Relaxed structures: Nb2WMoS8

Biaxial strain was applied to Nb2WMoS8 in the (010) plane. Positive strain is tensile. Indices refer to the conventional cell of the ordered crystal (Pmm2). On the hexagonal axes of the simpler crystal in which Mo and W aren't told apart, (010) is of the type {0001}. The atoms and the rest of the lattice relaxed, so that the only stress is the imposed one.

Nb2WMoS8 (Pmm2), +1% biaxial strain in the (010) plane, relaxed in r2SCAN+rVV10 (VASP):
{"group": "Pmm2", "cell": {"a": 3.29, "b": 12.045, "c": 5.707}, "sites": [["Mo", "1a", 0, 0, 0.9987], ["Nb", "1b", 0, 0.5, 0.0074], ["Nb", "1d", 0.5, 0.5, 0.4922], ["S", "2g", 0, 0.1258, 0.3346], ["S", "2g", 0, 0.3717, 0.6683], ["S", "2h", 0.5, 0.1261, 0.8321], ["S", "2h", 0.5, 0.3683, 0.165], ["W", "1c", 0.5, 0, 0.5016]]}

Nb2WMoS8 (Pmm2), +1% biaxial strain in the (010) plane, relaxed in rev-vdW-DF2 (VASP):
{"group": "Pmm2", "cell": {"a": 3.283, "b": 11.904, "c": 5.686}, "sites": [["Mo", "1a", 0, 0, 0.9989], ["Nb", "1b", 0, 0.5, 0.0001], ["Nb", "1d", 0.5, 0.5, 0.4997], ["S", "2g", 0, 0.1285, 0.3342], ["S", "2g", 0, 0.3673, 0.6667], ["S", "2h", 0.5, 0.1286, 0.8326], ["S", "2h", 0.5, 0.3672, 0.1666], ["W", "1c", 0.5, 0, 0.5013]]}

Nb2WMoS8 (Pmm2), +2% biaxial strain in the (010) plane, relaxed in r2SCAN+rVV10 (VASP):
{"group": "Pmm2", "cell": {"a": 3.323, "b": 11.981, "c": 5.764}, "sites": [["Mo", "1a", 0, 0, 0.9984], ["Nb", "1b", 0, 0.5, 0.0078], ["Nb", "1d", 0.5, 0.5, 0.4919], ["S", "2g", 0, 0.1257, 0.3348], ["S", "2g", 0, 0.3719, 0.6685], ["S", "2h", 0.5, 0.126, 0.8317], ["S", "2h", 0.5, 0.3684, 0.165], ["W", "1c", 0.5, 0, 0.5017]]}

Nb2WMoS8 (Pmm2), +2% biaxial strain in the (010) plane, relaxed in rev-vdW-DF2 (VASP):
{"group": "Pmm2", "cell": {"a": 3.316, "b": 11.833, "c": 5.742}, "sites": [["Mo", "1a", 0, 0, 0.9988], ["Nb", "1b", 0, 0.5, 0.0004], ["Nb", "1d", 0.5, 0.5, 0.4996], ["S", "2g", 0, 0.1284, 0.3344], ["S", "2g", 0, 0.3675, 0.6667], ["S", "2h", 0.5, 0.1285, 0.8323], ["S", "2h", 0.5, 0.3673, 0.1665], ["W", "1c", 0.5, 0, 0.5013]]}

Nb2WMoS8 (Pmm2), +3% biaxial strain in the (010) plane, relaxed in r2SCAN+rVV10 (VASP):
{"group": "Pmm2", "cell": {"a": 3.356, "b": 11.909, "c": 5.82}, "sites": [["Mo", "1a", 0, 0, 0.9982], ["Nb", "1b", 0, 0.5, 0.0083], ["Nb", "1d", 0.5, 0.5, 0.4915], ["S", "2g", 0, 0.1257, 0.335], ["S", "2g", 0, 0.3721, 0.6687], ["S", "2h", 0.5, 0.126, 0.8314], ["S", "2h", 0.5, 0.3684, 0.165], ["W", "1c", 0.5, 0, 0.5017]]}

Nb2WMoS8 (Pmm2), +3% biaxial strain in the (010) plane, relaxed in rev-vdW-DF2 (VASP):
{"group": "Pmm2", "cell": {"a": 3.348, "b": 11.758, "c": 5.799}, "sites": [["Mo", "1a", 0, 0, 0.9986], ["Nb", "1b", 0, 0.5, 0.0006], ["Nb", "1d", 0.5, 0.5, 0.4998], ["S", "2g", 0, 0.1284, 0.3345], ["S", "2g", 0, 0.3676, 0.6667], ["S", "2h", 0.5, 0.1285, 0.832], ["S", "2h", 0.5, 0.3674, 0.1666], ["W", "1c", 0.5, 0, 0.5014]]}

Nb2WMoS8 (Pmm2), +3% biaxial strain in the (010) plane, other dimensions held, relaxed in r2SCAN+rVV10 (VASP):
{"group": "Pmm2", "cell": {"a": 3.356, "b": 12.113, "c": 5.82}, "sites": [["Mo", "1a", 0, 0, 0.9984], ["Nb", "1b", 0, 0.5, 0.001], ["Nb", "1d", 0.5, 0.5, 0.4994], ["S", "2g", 0, 0.1237, 0.335], ["S", "2g", 0, 0.3725, 0.6668], ["S", "2h", 0.5, 0.124, 0.8315], ["S", "2h", 0.5, 0.3721, 0.1664], ["W", "1c", 0.5, 0, 0.5017]]}

Nb2WMoS8 (Pmm2), +3% biaxial strain in the (010) plane, other dimensions held, relaxed in rev-vdW-DF2 (VASP):
{"group": "Pmm2", "cell": {"a": 3.348, "b": 11.98, "c": 5.799}, "sites": [["Mo", "1a", 0, 0, 0.9986], ["Nb", "1b", 0, 0.5, 0.0004], ["Nb", "1d", 0.5, 0.5, 0.4999], ["S", "2g", 0, 0.1262, 0.3346], ["S", "2g", 0, 0.3698, 0.6667], ["S", "2h", 0.5, 0.1264, 0.832], ["S", "2h", 0.5, 0.3697, 0.1666], ["W", "1c", 0.5, 0, 0.5014]]}
